Ga2In4P5As (P3m1)

Ga2In4P5As was built from Ga2Al4P5As (P3m1; itself made from AlP by substitution) by replacing Al by In.

We optimised the atoms and lattice with plane-wave PBEsol in VASP, keeping the symmetry. We then ran G0W0@HSE06 (VASP) on the result. For comparison we relaxed it with the machine-learned potential PET-OMAD-S.

Computing times, on virtual CPUs of a shared AMD EPYC server
Method | k-points | One run
PBEsol (VASP) | 7×7×1 | 2.6 min on 1 CPU
r2SCAN (VASP) | 7×7×1 | 2.9 min on 2 CPUs
MGGAC (VASP) | 7×7×1 | 24 min on 1 CPU
HSE06 (VASP) | 4×4×1 | 3.2 min on 16 CPUs
G0W0@HSE06 (VASP) | 4×4×1 | 67 min on 16 CPUs
evGW@r2SCAN (VASP) | 4×4×1 | 38 min on 16 CPUs
PET-OMAD-S | n/a | under 1 s on 1 CPU
One run is the wall time to compute the 12-atom cell from scratch, at fixed geometry with those k-points, plus any analysis of its bands, orbitals and charges, which differs between methods.

The G0W0@HSE06 gap is rough, as its basis and k-mesh aren't fully converged. The formation energy's elemental references include orthorhombic P.

The crystal is trigonal (P3m1). Its primitive cell in POSCAR format:
Ga2In4P5As
1.0
2.0386 -3.5309 0
2.0386 3.5309 0
0 0 20.0561
In P Ga As
4 5 2 1
Direct
0.3333 0.6667 0.1591
0.6667 0.3333 0.3304
0 0 0.5013
0.6667 0.3333 0.8355
0.3333 0.6667 0.0321
0.6667 0.3333 0.2041
0 0 0.3753
0.6667 0.3333 0.7084
0 0 0.8801
0 0 0.9974
0.3333 0.6667 0.674
0.3333 0.6667 0.5522

Band gap (eV): PBEsol gives 0.12, G0W0@HSE06 gives 1.15
Formation energy (eV/atom): PBEsol gives −0.223, PET-OMAD-S gives −0.227
Volume per atom (Å³): PBEsol gives 24.06, PET-OMAD-S gives 24.08
Bulk modulus (GPa): PET-OMAD-S gives 66

The PBEsol gap is so narrow that the bands may be crossed or inverted. evGW@r2SCAN tends to overestimate gaps. The self-consistent evGW@r2SCAN in the program VASP gives a band gap of 1.06 eV. r2SCAN in the program VASP disagrees on the formation energy, giving −0.373 eV/atom.

At 0 K, PET-OMAD-S finds no imaginary vibration in a supercell of 48 atoms.